Sn3Ge4Si3 (Imm2)

The starting structure is that of Ge (Fd-3m), with 3/10 of the Ge replaced by Sn and 3/10 of the Ge replaced by Si in one ordered arrangement.

Method
The geometry is from HSE06 (VASP, 500 eV cutoff) under symmetry constraints. Values from r2SCAN (VASP), the machine-learned potential SevenNet-0 and PBEsol (VASP) follow a separate relaxation.

Computing times, on virtual CPUs of a shared AMD EPYC server
Method | k-points | One run
HSE06 (VASP) | 3×3×3 | 18 min on 16 CPUs
PBEsol (VASP) | 8×8×8 | 3.1 min on 8 CPUs
r2SCAN (VASP) | 8×8×8 | 3.3 min on 16 CPUs
SevenNet-0 | n/a | under 1 s on 1 CPU
One run is the wall time to compute the 10-atom cell from scratch, at fixed geometry with those k-points, plus any analysis of its bands, orbitals and charges, which differs between methods. Semilocal runs correct the energies, forces and stresses of HSE06 (VASP) for a coarse k-mesh, and a single run's time leaves them out.

The HSE06 k-mesh is coarse, which can put its gap about 0.1 eV off.

Structure
The crystal is orthorhombic (Imm2). Its primitive cell in fractional coordinates:
a, b, c = 4.153, 4.153, 14.984 Å; α, β, γ = 97.97°, 82.03°, 90°
Si 0.5467 0.9533 0.9066
Si 0.758 0.742 0.4839
Si 0.9426 0.5574 0.1147
Ge 0.1523 0.3477 0.6955
Ge 0.8031 0.1969 0.3939
Ge 0.3504 0.1496 0.2993
Ge 0.3977 0.6023 0.2047
Sn 0.9948 0.0052 0.0104
Sn 0.5985 0.4015 0.8029
Sn 0.2059 0.7941 0.5881

Properties
Method | Band gap (eV) | Formation energy (eV/atom) | Volume per atom (Å³) | Bulk modulus (GPa)
HSE06 | 0.73 | 0.101 | 25.35 | n/a
r2SCAN | 0.30 | 0.101 | 25.38 | n/a
SevenNet-0 | n/a | 0.084 | 26.00 | 53
PBEsol | 0.02 | 0.092 | 25.21 | n/a

In HSE06 the gap is nearly direct; the valence edge is mainly Ge p, Sn p and Si p.

Stability
At 0 K, SevenNet-0 finds no imaginary vibration in a supercell of 40 atoms. In HSE06 it is unstable against its elements.